Crystal record: Ni2AuCuSn4 (P2/m)

The starting structure is that of NiAuSn2 (P-3m1), with 1/2 of the Au replaced by Cu in one ordered arrangement.

How was it computed?
The geometry is from PBEsol (420 eV cutoff) under symmetry constraints. Values from the machine-learned potential SevenNet-l3i5 and r2SCAN follow a separate relaxation.

Computing times, on virtual CPUs of a shared Intel Xeon (Granite Rapids) server
Method | k-points | One run
PBEsol | 7×9×5 | 94 s on 2 CPUs
r2SCAN | 7×9×5 | 1.7 min on 2 CPUs
SevenNet-l3i5 | n/a | under 1 s on 1 CPU
One run is the wall time to compute the 8-atom cell from scratch, at fixed geometry with those k-points, plus any analysis of its bands, orbitals and charges, which differs between methods.

The density of states is a broadened average over interpolated bands, and can be 20% or more from the value at the Fermi level itself. The properties listed below are for a state with no moment on Ni.

Where are the atoms?
The crystal is monoclinic (P2/m). Its primitive cell in extended XYZ format, in Å:
8
Lattice="-5.1636 0 0.0062 0 -4.0549 0 -0.0086 0 7.029" pbc="T T T"
Ni 0 0 0
Ni -0.004 -2.027 3.514
Cu -2.582 0 0.003
Sn -3.964 -2.027 1.101
Sn -1.101 0 2.292
Sn -4.071 0 4.743
Sn -1.208 -2.027 5.935
Au -2.586 -2.027 3.518

What does the calculation predict?
Method | Formation energy (eV/atom) | Volume per atom (Å³) | Bulk modulus (GPa) | Density of states at E_F (states/eV per atom)
PBEsol | −0.229 | 18.40 | n/a | 0.44
SevenNet-l3i5 | −0.186 | 19.35 | 89 | n/a
r2SCAN | −0.146 | 18.70 | n/a | 0.42

It has no band gap in PBEsol, and the states at the Fermi level are mainly Sn p and Ni d.

What is known of its stability?
At 0 K, SevenNet-l3i5 finds no imaginary vibration in a supercell of 32 atoms.